Relaxed structures: WMo3N4

One point defect at a time was put into WMo3N4: W vacancy; C interstitial. The perfect cell has 32 atoms. Its lattice was held, and the atoms relaxed.

WMo3N4 (P-3m1), relaxed in PBEsol (VASP):
{"group": "P-3m1", "cell": {"a": 2.833, "c": 11.365}, "sites": [["Mo", "1a", 0, 0, 0], ["Mo", "2c", 0, 0, 0.2486], ["N", "2d", "1/3", "2/3", 0.629], ["N", "2d", "1/3", "2/3", 0.8715], ["W", "1b", 0, 0, 0.5]]}

A neutral W vacancy in WMo3N4 (P-3m1), 32-atom cell, relaxed in PBEsol (VASP):
{"group": "P-3m1", "cell": {"a": 5.665, "c": 11.365}, "sites": [["Mo", "1b", 0, 0, 0.5], ["Mo", "2c", 0, 0, 0.2423], ["Mo", "3f", 0, 0.5, 0.5], ["Mo", "6i", 0.0058, 0.5029, 0.7509], ["N", "2d", "1/3", "2/3", 0.1265], ["N", "2d", "1/3", "2/3", 0.3697], ["N", "6i", 0.1662, 0.3325, 0.63], ["N", "6i", 0.1684, 0.3367, 0.8726], ["W", "3e", 0, 0.5, 0]]}

A neutral C interstitial in WMo3N4 (P-3m1), 32-atom cell, relaxed in PBEsol (VASP):
{"group": "P3m1", "cell": {"a": 5.665, "c": 11.365}, "sites": [["C", "1a", 0, 0, 0.5623], ["Mo", "1c", "2/3", "1/3", 0.2442], ["Mo", "1c", "2/3", "1/3", 0.747], ["Mo", "1c", "2/3", "1/3", 0.9988], ["Mo", "3d", 0.1654, 0.3308, 0.2414], ["Mo", "3d", 0.1679, 0.3358, 0.9988], ["Mo", "3d", 0.1727, 0.3453, 0.7596], ["N", "1a", 0, 0, 0.6768], ["N", "1a", 0, 0, 0.8821], ["N", "1b", "1/3", "2/3", 0.1251], ["N", "1b", "1/3", "2/3", 0.352], ["N", "3d", 0.0009, 0.5004, 0.6244], ["N", "3d", 0.3342, 0.1671, 0.124], ["N", "3d", 0.335, 0.1675, 0.365], ["N", "3d", 0.5031, 0.0062, 0.8732], ["W", "1c", "2/3", "1/3", 0.4972], ["W", "3d", 0.1803, 0.3606, 0.485]]}
